Relaxed structures: In7GaP5As3

In In7GaP5As3, every P atom was replaced by N or Sb. Each began in the structure of In7GaP5As3, and the atoms and the lattice relaxed within its symmetry.

In7GaP5As3 (P3m1), relaxed in PBEsol (VASP):
{"group": "P3m1", "cell": {"a": 4.164, "c": 27.406}, "sites": [["As", "1a", 0, 0, 0.2197], ["As", "1a", 0, 0, 0.9648], ["As", "1c", "2/3", "1/3", 0.5994], ["Ga", "1a", 0, 0, 0.6274], ["In", "1a", 0, 0, 0.1238], ["In", "1a", 0, 0, 0.3788], ["In", "1a", 0, 0, 0.8688], ["In", "1c", "2/3", "1/3", 0], ["In", "1c", "2/3", "1/3", 0.255], ["In", "1c", "2/3", "1/3", 0.5028], ["In", "1c", "2/3", "1/3", 0.7449], ["P", "1a", 0, 0, 0.4719], ["P", "1a", 0, 0, 0.7139], ["P", "1c", "2/3", "1/3", 0.093], ["P", "1c", "2/3", "1/3", 0.3479], ["P", "1c", "2/3", "1/3", 0.838]]}

In7GaP5As3 (P3m1), relaxed in SOGGA (VASP):
{"group": "P3m1", "cell": {"a": 4.149, "c": 27.299}, "sites": [["As", "1a", 0, 0, 0.2197], ["As", "1a", 0, 0, 0.9647], ["As", "1c", "2/3", "1/3", 0.5994], ["Ga", "1a", 0, 0, 0.6273], ["In", "1a", 0, 0, 0.1237], ["In", "1a", 0, 0, 0.3789], ["In", "1a", 0, 0, 0.8687], ["In", "1c", "2/3", "1/3", 0.0001], ["In", "1c", "2/3", "1/3", 0.2551], ["In", "1c", "2/3", "1/3", 0.5029], ["In", "1c", "2/3", "1/3", 0.7448], ["P", "1a", 0, 0, 0.472], ["P", "1a", 0, 0, 0.7139], ["P", "1c", "2/3", "1/3", 0.093], ["P", "1c", "2/3", "1/3", 0.348], ["P", "1c", "2/3", "1/3", 0.8379]]}

In7GaN5As3 (P3m1), relaxed in PBEsol (VASP):
{"group": "P3m1", "cell": {"a": 3.731, "c": 25.265}, "sites": [["As", "1a", 0, 0, 0.2222], ["As", "1a", 0, 0, 0.9542], ["As", "1c", "2/3", "1/3", 0.5999], ["Ga", "1a", 0, 0, 0.6396], ["In", "1a", 0, 0, 0.1164], ["In", "1a", 0, 0, 0.3851], ["In", "1a", 0, 0, 0.8479], ["In", "1c", "2/3", "1/3", 0.0078], ["In", "1c", "2/3", "1/3", 0.2759], ["In", "1c", "2/3", "1/3", 0.4945], ["In", "1c", "2/3", "1/3", 0.7393], ["N", "1a", 0, 0, 0.4706], ["N", "1a", 0, 0, 0.7171], ["N", "1c", "2/3", "1/3", 0.093], ["N", "1c", "2/3", "1/3", 0.3607], ["N", "1c", "2/3", "1/3", 0.8258]]}

In7GaN5As3 (P3m1), relaxed in SOGGA (VASP):
{"group": "P3m1", "cell": {"a": 3.717, "c": 25.197}, "sites": [["As", "1a", 0, 0, 0.222], ["As", "1a", 0, 0, 0.9539], ["As", "1c", "2/3", "1/3", 0.5998], ["Ga", "1a", 0, 0, 0.6397], ["In", "1a", 0, 0, 0.1163], ["In", "1a", 0, 0, 0.3852], ["In", "1a", 0, 0, 0.8477], ["In", "1c", "2/3", "1/3", 0.0078], ["In", "1c", "2/3", "1/3", 0.2761], ["In", "1c", "2/3", "1/3", 0.4945], ["In", "1c", "2/3", "1/3", 0.7392], ["N", "1a", 0, 0, 0.4707], ["N", "1a", 0, 0, 0.7172], ["N", "1c", "2/3", "1/3", 0.093], ["N", "1c", "2/3", "1/3", 0.361], ["N", "1c", "2/3", "1/3", 0.8257]]}

In7GaSb5As3 (P3m1), relaxed in PBEsol (VASP):
{"group": "P3m1", "cell": {"a": 4.453, "c": 29.363}, "sites": [["As", "1a", 0, 0, 0.2179], ["As", "1a", 0, 0, 0.9688], ["As", "1c", "2/3", "1/3", 0.599], ["Ga", "1a", 0, 0, 0.6211], ["In", "1a", 0, 0, 0.1279], ["In", "1a", 0, 0, 0.3772], ["In", "1a", 0, 0, 0.8788], ["In", "1c", "2/3", "1/3", 0.2451], ["In", "1c", "2/3", "1/3", 0.5088], ["In", "1c", "2/3", "1/3", 0.7474], ["In", "1c", "2/3", "1/3", 0.9961], ["Sb", "1a", 0, 0, 0.4728], ["Sb", "1a", 0, 0, 0.712], ["Sb", "1c", "2/3", "1/3", 0.0924], ["Sb", "1c", "2/3", "1/3", 0.3416], ["Sb", "1c", "2/3", "1/3", 0.8431]]}

In7GaSb5As3 (P3m1), relaxed in SOGGA (VASP):
{"group": "P3m1", "cell": {"a": 4.435, "c": 29.242}, "sites": [["As", "1a", 0, 0, 0.218], ["As", "1a", 0, 0, 0.9689], ["As", "1c", "2/3", "1/3", 0.5992], ["Ga", "1a", 0, 0, 0.621], ["In", "1a", 0, 0, 0.1279], ["In", "1a", 0, 0, 0.3773], ["In", "1a", 0, 0, 0.8789], ["In", "1c", "2/3", "1/3", 0.245], ["In", "1c", "2/3", "1/3", 0.509], ["In", "1c", "2/3", "1/3", 0.7474], ["In", "1c", "2/3", "1/3", 0.996], ["Sb", "1a", 0, 0, 0.4729], ["Sb", "1a", 0, 0, 0.7118], ["Sb", "1c", "2/3", "1/3", 0.0923], ["Sb", "1c", "2/3", "1/3", 0.3415], ["Sb", "1c", "2/3", "1/3", 0.8431]]}
